Relaxed structures: HgZn3Te4

In HgZn3Te4, one Te atom in 16 (site 1 of 3) was replaced by S or Bi. All runs used one cell of 32 atoms, in which the atoms and the lattice relaxed.

HgZn3Te4 (Pmn21), relaxed in r2SCAN+rVV10:
{"group": "Pmn2_1", "cell": {"a": 8.72, "b": 7.551, "c": 7.191}, "sites": [["Hg", "2a", 0, 0.8341, 0.002], ["Te", "2a", 0, 0.1845, 0.8639], ["Te", "2a", 0, 0.8384, 0.3926], ["Te", "4b", 0.2388, 0.3407, 0.3625], ["Zn", "2a", 0, 0.1727, 0.4974], ["Zn", "4b", 0.2495, 0.665, 0.4957]]}

S substituting for Te (site 1 of 3) in HgZn3Te4 (Pmn21), 1 in 16, relaxed in r2SCAN:
32
Lattice="0 -7.532 7.186 0 7.5325 7.1865 -8.7132 0.0002 7.1863" pbc="T T T"
Zn 0 1.286 3.581
Te 0 -1.239 4.323
Te -2.029 2.626 4.583
Hg 0 -1.252 7.115
Hg 0 6.282 7.064
Zn -2.189 -4.979 7.218
Zn -4.324 -1.295 7.2
Zn -2.161 2.494 7.227
Te -4.36 1.228 7.97
Te 0 -6.156 8.117
Te -6.443 -2.561 8.12
Te -2.27 4.972 8.12
Te -2.247 -2.542 8.227
Te 0 1.346 8.227
Hg -4.313 -6.249 10.796
Zn -6.527 -2.562 10.771
Hg -4.401 1.283 10.796
Zn -2.187 4.97 10.771
Zn -1.974 -2.387 10.887
Zn 0 1.055 10.879
Zn -6.74 5.145 10.887
S 0 -1.22 11.563
Te -4.325 -1.398 11.743
Te -4.388 6.134 11.744
Te -6.663 -5.019 11.762
Te -2.051 2.514 11.762
Te -6.684 2.627 11.769
Zn -6.524 -4.979 14.404
Zn -4.389 -1.294 14.386
Zn -6.552 2.494 14.414
Te -4.353 1.228 15.156
Te -6.467 -2.541 15.413

S substituting for Te (site 1 of 3) in HgZn3Te4 (Pmn21), 1 in 16, relaxed in PBEsol:
32
Lattice="0 -7.4726 7.1222 0 7.4721 7.1217 -8.6396 -0.0003 7.1219" pbc="T T T"
Zn 0 1.272 3.545
Te 0 -1.231 4.289
Te -2.013 2.605 4.539
Hg 0 6.231 6.987
Zn -4.287 -1.283 7.136
Hg 0 -1.243 7.058
Zn -2.17 -4.939 7.154
Zn -2.144 2.472 7.163
Te -4.324 1.218 7.903
Te 0 -6.113 8.04
Te -6.392 -2.539 8.04
Te -2.248 4.933 8.04
Te -2.227 -2.522 8.157
Te 0 1.332 8.154
Hg -4.279 -6.202 10.705
Zn -6.474 -2.541 10.669
Hg -4.361 1.271 10.705
Zn -2.166 4.931 10.668
Zn -1.957 -2.368 10.794
Zn 0 1.044 10.785
Zn -6.683 5.105 10.794
S 0 -1.211 11.468
Te -4.291 -1.387 11.635
Te -4.349 6.085 11.634
Te -6.607 -4.977 11.654
Te -2.033 2.495 11.654
Te -6.626 2.605 11.661
Zn -6.469 -4.939 14.276
Zn -4.353 -1.283 14.258
Zn -6.496 2.471 14.285
Te -4.315 1.218 15.025
Te -6.413 -2.522 15.279

S substituting for Te (site 1 of 3) in HgZn3Te4 (Pmn21), 1 in 16, relaxed in r2SCAN+rVV10:
32
Lattice="0 -7.4845 7.1481 0 7.485 7.1487 -8.6593 0.0003 7.1484" pbc="T T T"
Zn 0 1.278 3.558
Te 0 -1.232 4.298
Te -2.015 2.611 4.562
Hg 0 6.241 7.008
Hg 0 -1.245 7.071
Zn -2.175 -4.946 7.181
Zn -4.296 -1.288 7.162
Zn -2.147 2.477 7.191
Te -4.334 1.219 7.928
Te 0 -6.121 8.073
Te -6.406 -2.543 8.077
Te -2.254 4.942 8.077
Te -2.232 -2.525 8.19
Te 0 1.335 8.188
Hg -4.283 -6.208 10.735
Zn -6.486 -2.548 10.711
Hg -4.377 1.277 10.736
Zn -2.173 4.937 10.711
Zn -1.964 -2.37 10.833
Zn 0 1.049 10.824
Zn -6.696 5.115 10.833
S 0 -1.211 11.503
Te -6.621 -4.988 11.701
Te -4.301 -1.389 11.682
Te -2.038 2.497 11.702
Te -6.644 2.611 11.71
Te -4.358 6.096 11.683
Zn -6.485 -4.945 14.329
Zn -4.363 -1.288 14.31
Zn -6.512 2.477 14.34
Te -4.325 1.22 15.076
Te -6.428 -2.524 15.338

Bi substituting for Te (site 1 of 3) in HgZn3Te4 (Pmn21), 1 in 16, relaxed in r2SCAN:
32
Lattice="0 -7.6277 7.2461 0 7.6236 7.2418 -8.7542 -0.002 7.2439" pbc="T T T"
Zn 0 1.331 3.661
Te 0 -1.22 4.435
Te -2.116 2.575 4.63
Hg 0 6.355 7.005
Zn -2.164 -5.087 7.294
Zn -4.408 -1.326 7.279
Hg 0 -1.257 7.27
Zn -2.207 2.581 7.29
Te -4.382 1.226 8.031
Te -2.308 -2.614 8.229
Te 0 1.433 8.212
Te 0 -6.251 8.263
Te -6.494 -2.59 8.272
Te -2.261 5.035 8.27
Hg -4.403 -6.383 10.86
Zn -2.216 -2.605 10.889
Zn -6.568 -2.544 10.915
Hg -4.351 1.243 10.858
Zn 0 1.366 10.88
Zn -6.538 5.021 10.887
Zn -2.186 5.082 10.913
Bi 0 -1.226 11.489
Te -6.66 -5.003 11.876
Te -4.373 -1.411 11.869
Te -6.638 2.573 11.874
Te -2.094 2.623 11.874
Te -4.381 6.214 11.867
Zn -6.59 -5.089 14.538
Zn -4.346 -1.328 14.523
Zn -6.547 2.579 14.534
Te -4.372 1.224 15.275
Te -6.446 -2.616 15.472

Bi substituting for Te (site 1 of 3) in HgZn3Te4 (Pmn21), 1 in 16, relaxed in PBEsol:
32
Lattice="0 -7.5661 7.1797 0 7.5618 7.1752 -8.678 -0.0022 7.1775" pbc="T T T"
Zn 0 1.315 3.628
Te 0 -1.212 4.402
Te -2.1 2.552 4.583
Hg 0 6.305 6.971
Zn -2.147 -5.047 7.224
Zn -4.369 -1.31 7.209
Hg 0 -1.25 7.214
Zn -2.189 2.559 7.22
Te -4.344 1.218 7.96
Te 0 1.417 8.132
Te 0 -6.209 8.183
Te -6.441 -2.568 8.193
Te -2.288 -2.594 8.15
Te -2.237 4.996 8.19
Hg -4.365 -6.332 10.764
Zn -2.196 -2.586 10.787
Zn -6.511 -2.52 10.817
Hg -4.313 1.232 10.762
Zn 0 1.356 10.776
Zn -6.482 4.978 10.785
Zn -2.167 5.044 10.815
Bi 0 -1.216 11.394
Te -6.6 -4.962 11.763
Te -4.333 -1.396 11.755
Te -6.578 2.55 11.761
Te -2.078 2.602 11.761
Te -4.345 6.168 11.753
Zn -6.531 -5.049 14.401
Zn -4.309 -1.312 14.386
Zn -6.489 2.557 14.398
Te -4.334 1.216 15.138
Te -6.39 -2.596 15.328

Bi substituting for Te (site 1 of 3) in HgZn3Te4 (Pmn21), 1 in 16, relaxed in r2SCAN+rVV10:
32
Lattice="0 -7.5804 7.2085 0 7.5753 7.2031 -8.6945 -0.0025 7.2058" pbc="T T T"
Zn 0 1.321 3.643
Te 0 -1.211 4.418
Te -2.104 2.558 4.607
Hg 0 6.313 6.966
Zn -4.38 -1.317 7.239
Hg 0 -1.252 7.237
Zn -2.148 -5.059 7.255
Zn -2.192 2.567 7.25
Te -4.351 1.218 7.988
Te 0 -6.221 8.223
Te -6.454 -2.571 8.232
Te -2.295 -2.601 8.186
Te 0 1.423 8.168
Te -2.241 5.007 8.229
Hg -4.376 -6.344 10.799
Zn -2.2 -2.591 10.83
Hg -4.319 1.233 10.796
Zn 0 1.359 10.819
Zn -6.494 4.987 10.827
Zn -6.524 -2.526 10.861
Zn -2.171 5.052 10.858
Bi 0 -1.217 11.423
Te -6.614 -4.971 11.816
Te -4.341 -1.402 11.807
Te -6.591 2.555 11.812
Te -2.08 2.607 11.814
Te -4.354 6.176 11.805
Zn -4.315 -1.32 14.444
Zn -6.546 -5.061 14.461
Zn -6.502 2.565 14.456
Te -4.344 1.215 15.194
Te -6.4 -2.603 15.392
